Relaxed structures: W2MoS5Se

Sheets with different numbers of layers were taken from layered W2MoS5Se, stacked as in the bulk. Each sheet stands free in vacuum, and its atoms and in-plane lattice relaxed.

W2MoS5Se (Cm), relaxed in r2SCAN+D3(BJ) (VASP):
{"group": "Cm", "cell": {"a": 12.628, "b": 3.194, "c": 9.672, "beta": 121.98}, "sites": [["Mo", "2a", 0.3333, 0, 0.6627], ["S", "2a", 0.005, 0, 0.252], ["S", "2a", 0.0544, 0.5, 0.8613], ["S", "2a", 0.1679, 0.5, 0.579], ["S", "2a", 0.2253, 0, 0.1951], ["S", "2a", 0.3911, 0.5, 0.5275], ["Se", "2a", 0.3243, 0, 0.9179], ["W", "2a", 0.0031, 0, 0.0022], ["W", "2a", 0.1704, 0.5, 0.3336]]}

A sheet of W2MoS5Se (Cm), 1 layer, relaxed in r2SCAN+D3(BJ) (VASP):
9
Lattice="8.4442 0 0 -0.6044 3.1373 0 0 0 16.307" pbc="T T F"
S 3.629 0.699 6.517
S 0.612 1.745 6.51
S 6.041 2.791 6.561
W 1.826 0.352 8.06
W 7.266 1.4 8.088
Mo 4.205 2.437 8.086
S 3.6 0.694 9.627
S 0.64 1.75 9.62
Se 6.036 2.79 9.802

A sheet of W2MoS5Se (Cm), 2 layers, relaxed in r2SCAN+D3(BJ) (VASP):
18
Lattice="8.443 0.0001 0 -0.6043 3.1367 0 0 0 22.4067" pbc="T T F"
S 3.624 0.698 6.421
S 0.613 1.745 6.414
S 6.036 2.789 6.461
W 1.823 0.351 7.967
W 7.264 1.399 7.988
Mo 4.201 2.436 7.988
S 3.599 0.693 9.532
S 0.635 1.749 9.525
Se 6.032 2.789 9.696
S 0.025 0.005 12.707
S 2.434 2.095 12.713
S 5.446 1.049 12.762
Mo 3.612 0.696 14.283
W 0.632 1.748 14.257
W 6.072 2.796 14.285
S 0.05 0.01 15.817
S 2.405 2.09 15.825
Se 5.445 1.049 15.998

A sheet of W2MoS5Se (Cm), 2 layers, relaxed in PBE+D3(BJ) (GPAW):
18
Lattice="8.3977 -0.0002 0 -0.6012 3.1204 0 0 0 22.4067" pbc="T T F"
S 3.608 0.695 6.486
S 0.611 1.736 6.477
S 6.001 2.774 6.521
W 1.815 0.35 8.047
W 7.224 1.392 8.064
Mo 4.181 2.424 8.065
S 3.585 0.691 9.623
S 0.632 1.74 9.619
Se 5.997 2.774 9.787
S 0.025 0.005 12.615
S 2.423 2.085 12.622
S 5.412 1.043 12.67
Mo 3.593 0.692 14.205
W 0.628 1.739 14.179
W 6.036 2.781 14.206
S 0.049 0.009 15.755
S 2.394 2.079 15.761
Se 5.411 1.043 15.937
